Crystal record: Ga2B3NP4 (R3m)

The starting structure is that of BP (F-43m), with 1/5 of the P replaced by N and 2/5 of the B replaced by Ga in one ordered arrangement.

The geometry is from r2SCAN (VASP, 520 eV cutoff) under symmetry constraints. Values from the machine-learned potential MACE-MPA-0 follow a separate relaxation.

Computing times, on virtual CPUs of a shared Intel Xeon server
Method | k-points | One run
r2SCAN (VASP) | 11×11×11 | 3.6 min on 4 CPUs
r2SCAN-L (VASP) | 11×11×11 | 4.5 min on 2 CPUs
revTPSS (VASP) | 11×11×11 | 7.3 min on 4 CPUs
HSE06 (VASP) | 10×10×10 | 2.5 h on 16 CPUs
MACE-MPA-0 | n/a | under 1 s on 1 CPU
One run is the wall time to compute the 10-atom cell from scratch, at fixed geometry with those k-points, plus any analysis of its bands, orbitals and charges, which differs between methods. HSE06 (VASP) takes its exact exchange from every second k-point along each axis.

A machine-learned potential finds that this structure, once disturbed, distorts and gains at least 222 meV per atom. The formation energy's elemental references include orthorhombic P. The density of states is a broadened average over interpolated bands, and can be 20% or more from the value at the Fermi level itself.

Method | Formation energy (eV/atom) | Volume per atom (Å³) | Density of states at E_F (states/eV per atom)
r2SCAN | 0.000 | 13.78 | 0.05
MACE-MPA-0 | 0.021 | 13.07 | n/a

It has no band gap in r2SCAN. It has none in HSE06 either.

At 0 K, MACE-MPA-0 finds it unstable, with imaginary vibration at the zone centre (down to 160i cm⁻¹).

The crystal is trigonal (R3m). Its primitive cell in extended XYZ format, in Å:
10
Lattice="1.6875 2.9228 0 -1.6875 2.9228 0 0 -1.9485 13.9738" pbc="T T T"
B 0 0 0.453
B 0 3.897 5.167
B 0 1.949 2.522
N 0 1.949 0.971
P 0 3.897 12.518
P 0 1.949 9.182
P 0 0 5.789
P 0 3.897 3.201
Ga 0 1.949 11.472
Ga 0 0 8.116